Relaxed structures: GeSiO4

A uniaxial stress strained GeSiO4 along [001]. Positive strain is tensile. Indices refer to the conventional cell of the ordered crystal (P2). On the hexagonal axes of the simpler crystal in which Si and Ge aren't told apart, [001] is of the type <10-10>. The atoms and the rest of the lattice relaxed, so that the only stress is the imposed one.

GeSiO4 (P2), -0.5% uniaxial strain along [001], relaxed in r2SCAN:
{"group": "P2", "cell": {"a": 5.533, "b": 4.957, "c": 8.549, "beta": 90.12}, "sites": [["Ge", "1b", 0, 0.9639, 0.5], ["Ge", "2e", 0.348, 0.2705, 0.2665], ["O", "2e", 0.0949, 0.7609, 0.6531], ["O", "2e", 0.1056, 0.2621, 0.137], ["O", "2e", 0.2189, 0.6434, 0.9374], ["O", "2e", 0.246, 0.1642, 0.4485], ["O", "2e", 0.4159, 0.074, 0.805], ["O", "2e", 0.4548, 0.5962, 0.291], ["Si", "1a", 0, 0.4546, 0], ["Si", "2e", 0.3194, 0.7695, 0.7759]]}

GeSiO4 (P2), -0.5% uniaxial strain along [001], relaxed in PBEsol:
{"group": "P2", "cell": {"a": 5.549, "b": 4.968, "c": 8.572, "beta": 90.12}, "sites": [["Ge", "1b", 0, 0.9644, 0.5], ["Ge", "2e", 0.3479, 0.2703, 0.2665], ["O", "2e", 0.0935, 0.7594, 0.6534], ["O", "2e", 0.1044, 0.2598, 0.1371], ["O", "2e", 0.2198, 0.6433, 0.9379], ["O", "2e", 0.2478, 0.1651, 0.4499], ["O", "2e", 0.4144, 0.0753, 0.8057], ["O", "2e", 0.4531, 0.5979, 0.2916], ["Si", "1a", 0, 0.4544, 0], ["Si", "2e", 0.3195, 0.7695, 0.7756]]}

GeSiO4 (P2), -1% uniaxial strain along [001], relaxed in r2SCAN:
{"group": "P2", "cell": {"a": 5.537, "b": 4.963, "c": 8.506, "beta": 90.18}, "sites": [["Ge", "1b", 0, 0.9646, 0.5], ["Ge", "2e", 0.3484, 0.2705, 0.267], ["O", "2e", 0.0939, 0.7618, 0.6541], ["O", "2e", 0.1042, 0.2627, 0.1382], ["O", "2e", 0.22, 0.6432, 0.9388], ["O", "2e", 0.2469, 0.1641, 0.4499], ["O", "2e", 0.4173, 0.0731, 0.8059], ["O", "2e", 0.456, 0.5955, 0.2918], ["Si", "1a", 0, 0.4549, 0], ["Si", "2e", 0.3197, 0.7695, 0.7764]]}

GeSiO4 (P2), -1% uniaxial strain along [001], relaxed in PBEsol:
{"group": "P2", "cell": {"a": 5.553, "b": 4.974, "c": 8.529, "beta": 90.18}, "sites": [["Ge", "1b", 0, 0.9651, 0.5], ["Ge", "2e", 0.3483, 0.2703, 0.267], ["O", "2e", 0.0924, 0.7603, 0.6544], ["O", "2e", 0.103, 0.2604, 0.1384], ["O", "2e", 0.2209, 0.6431, 0.9393], ["O", "2e", 0.2487, 0.165, 0.4513], ["O", "2e", 0.4158, 0.0744, 0.8066], ["O", "2e", 0.4543, 0.5971, 0.2924], ["Si", "1a", 0, 0.4546, 0], ["Si", "2e", 0.3198, 0.7695, 0.7761]]}

GeSiO4 (P2), -1.5% uniaxial strain along [001], relaxed in r2SCAN:
{"group": "P2", "cell": {"a": 5.541, "b": 4.969, "c": 8.463, "beta": 90.23}, "sites": [["Ge", "1b", 0, 0.9653, 0.5], ["Ge", "2e", 0.3489, 0.2705, 0.2675], ["O", "2e", 0.0929, 0.7626, 0.655], ["O", "2e", 0.1028, 0.2633, 0.1394], ["O", "2e", 0.221, 0.6429, 0.9402], ["O", "2e", 0.2477, 0.1641, 0.4513], ["O", "2e", 0.4186, 0.0723, 0.8067], ["O", "2e", 0.4571, 0.5947, 0.2925], ["Si", "1a", 0, 0.4551, 0], ["Si", "2e", 0.3201, 0.7695, 0.7769]]}

GeSiO4 (P2), -1.5% uniaxial strain along [001], relaxed in PBEsol:
{"group": "P2", "cell": {"a": 5.557, "b": 4.98, "c": 8.485, "beta": 90.24}, "sites": [["Ge", "1b", 0, 0.9658, 0.5], ["Ge", "2e", 0.3488, 0.2704, 0.2675], ["O", "2e", 0.0914, 0.7611, 0.6553], ["O", "2e", 0.1016, 0.2611, 0.1396], ["O", "2e", 0.222, 0.6428, 0.9407], ["O", "2e", 0.2495, 0.1649, 0.4527], ["O", "2e", 0.4171, 0.0736, 0.8075], ["O", "2e", 0.4554, 0.5964, 0.2931], ["Si", "1a", 0, 0.4548, 0], ["Si", "2e", 0.3201, 0.7694, 0.7767]]}

GeSiO4 (P2), -1.5% uniaxial strain along [001], other dimensions held, relaxed in r2SCAN:
{"group": "P2", "cell": {"a": 5.529, "b": 4.951, "c": 8.463, "beta": 90.07}, "sites": [["Ge", "1b", 0, 0.9635, 0.5], ["Ge", "2e", 0.3486, 0.2713, 0.2675], ["O", "2e", 0.0929, 0.7604, 0.6551], ["O", "2e", 0.1028, 0.2611, 0.1393], ["O", "2e", 0.2215, 0.6422, 0.9402], ["O", "2e", 0.248, 0.1637, 0.4514], ["O", "2e", 0.4162, 0.075, 0.8066], ["O", "2e", 0.4547, 0.5976, 0.2924], ["Si", "1a", 0, 0.4534, 0], ["Si", "2e", 0.3199, 0.7702, 0.7769]]}

GeSiO4 (P2), -1.5% uniaxial strain along [001], other dimensions held, relaxed in PBEsol:
{"group": "P2", "cell": {"a": 5.544, "b": 4.962, "c": 8.485, "beta": 90.06}, "sites": [["Ge", "1b", 0, 0.9641, 0.5], ["Ge", "2e", 0.3485, 0.2712, 0.2675], ["O", "2e", 0.0915, 0.7589, 0.6553], ["O", "2e", 0.1017, 0.2588, 0.1395], ["O", "2e", 0.2225, 0.6421, 0.9407], ["O", "2e", 0.2498, 0.1646, 0.4528], ["O", "2e", 0.4147, 0.0764, 0.8074], ["O", "2e", 0.453, 0.5993, 0.293], ["Si", "1a", 0, 0.4531, 0], ["Si", "2e", 0.32, 0.7702, 0.7767]]}
